Relaxed structures: HfZrN

In HfZrN, every Zr atom was replaced by Ti, Mo, Ru or Ta. Each began in the structure of HfZrN, and the atoms and the lattice relaxed within its symmetry.

HfTiN (Pm), relaxed in PBEsol (VASP):
{"group": "Pm", "cell": {"a": 5.136, "b": 3.12, "c": 10.146, "beta": 92.02}, "sites": [["Hf", "1a", 0.3124, 0, 0.6399], ["Hf", "1b", 0.2164, 0.5, 0.9005], ["Hf", "1b", 0.787, 0.5, 0.1083], ["Hf", "1b", 0.8101, 0.5, 0.6023], ["N", "1a", 0.0007, 0, 0.4861], ["N", "1a", 0.0021, 0, 0.0044], ["N", "1b", 0.4837, 0.5, 0.2557], ["N", "1b", 0.5203, 0.5, 0.7542], ["Ti", "1a", 0.2942, 0, 0.154], ["Ti", "1a", 0.6792, 0, 0.354], ["Ti", "1a", 0.7116, 0, 0.8527], ["Ti", "1b", 0.1825, 0.5, 0.388]]}

HfMoN (Pm), relaxed in PBEsol (VASP):
{"group": "Pm", "cell": {"a": 5.333, "b": 3.054, "c": 9.777, "beta": 91.41}, "sites": [["Hf", "1a", 0.3488, 0, 0.615], ["Hf", "1b", 0.1852, 0.5, 0.884], ["Hf", "1b", 0.8185, 0.5, 0.1293], ["Hf", "1b", 0.8475, 0.5, 0.6238], ["Mo", "1a", 0.3209, 0, 0.1343], ["Mo", "1a", 0.6571, 0, 0.3759], ["Mo", "1a", 0.6794, 0, 0.8689], ["Mo", "1b", 0.1619, 0.5, 0.3695], ["N", "1a", 0.9936, 0, 0.4866], ["N", "1a", 0.9949, 0, 0.0038], ["N", "1b", 0.4813, 0.5, 0.2598], ["N", "1b", 0.5109, 0.5, 0.749]]}

HfRuN (Pm), unstable to distortion according to a learned potential, relaxed in PBEsol (VASP):
{"group": "Pm", "cell": {"a": 5.27, "b": 3.169, "c": 9.336, "beta": 91.85}, "sites": [["Hf", "1a", 0.3465, 0, 0.6129], ["Hf", "1b", 0.1988, 0.5, 0.8938], ["Hf", "1b", 0.8138, 0.5, 0.1287], ["Hf", "1b", 0.8469, 0.5, 0.6163], ["N", "1a", 0.9939, 0, 0.4755], ["N", "1a", 0.9984, 0, 0.0077], ["N", "1b", 0.4758, 0.5, 0.254], ["N", "1b", 0.5143, 0.5, 0.7472], ["Ru", "1a", 0.3452, 0, 0.1522], ["Ru", "1a", 0.6349, 0, 0.385], ["Ru", "1a", 0.6756, 0, 0.8541], ["Ru", "1b", 0.1559, 0.5, 0.3727]]}

HfTaN (Pm), relaxed in PBEsol (VASP):
{"group": "Pm", "cell": {"a": 5.509, "b": 3.063, "c": 9.885, "beta": 90.42}, "sites": [["Hf", "1a", 0.3453, 0, 0.6189], ["Hf", "1b", 0.1627, 0.5, 0.8756], ["Hf", "1b", 0.838, 0.5, 0.1305], ["Hf", "1b", 0.8439, 0.5, 0.6255], ["N", "1a", 0.9974, 0, 0.4925], ["N", "1a", 0.9994, 0, 0.0028], ["N", "1b", 0.4926, 0.5, 0.2518], ["N", "1b", 0.505, 0.5, 0.7531], ["Ta", "1a", 0.3392, 0, 0.122], ["Ta", "1a", 0.6577, 0, 0.3772], ["Ta", "1a", 0.6601, 0, 0.8808], ["Ta", "1b", 0.1585, 0.5, 0.3693]]}

HfRuN (Pm), held on the lattice of HfZrN, relaxed in r2SCAN (VASP):
{"group": "Pm", "cell": {"a": 5.383, "b": 3.27, "c": 10.702, "beta": 90.59}, "sites": [["Hf", "1a", 0.2397, 0, 0.3495], ["Hf", "1b", 0.2424, 0.5, 0.07], ["Hf", "1b", 0.7394, 0.5, 0.4331], ["Hf", "1b", 0.7919, 0.5, 0.8866], ["N", "1a", 0.0376, 0, 0.9762], ["N", "1a", 0.9845, 0, 0.5216], ["N", "1b", 0.4544, 0.5, 0.2503], ["N", "1b", 0.4951, 0.5, 0.7036], ["Ru", "1a", 0.3822, 0, 0.8587], ["Ru", "1a", 0.6889, 0, 0.6598], ["Ru", "1a", 0.7122, 0, 0.227], ["Ru", "1b", 0.2317, 0.5, 0.5635]]}

HfRuN (Pm), held on the lattice of HfZrN, relaxed in PBEsol (VASP):
{"group": "Pm", "cell": {"a": 5.346, "b": 3.247, "c": 10.633, "beta": 90.49}, "sites": [["Hf", "1a", 0.2499, 0, 0.3538], ["Hf", "1b", 0.2537, 0.5, 0.0759], ["Hf", "1b", 0.7486, 0.5, 0.4312], ["Hf", "1b", 0.8077, 0.5, 0.8877], ["N", "1a", 0.0447, 0, 0.9702], ["N", "1a", 0.989, 0, 0.5219], ["N", "1b", 0.4712, 0.5, 0.262], ["N", "1b", 0.4801, 0.5, 0.7219], ["Ru", "1a", 0.3538, 0, 0.8333], ["Ru", "1a", 0.6842, 0, 0.2137], ["Ru", "1a", 0.688, 0, 0.652], ["Ru", "1b", 0.229, 0.5, 0.5764]]}
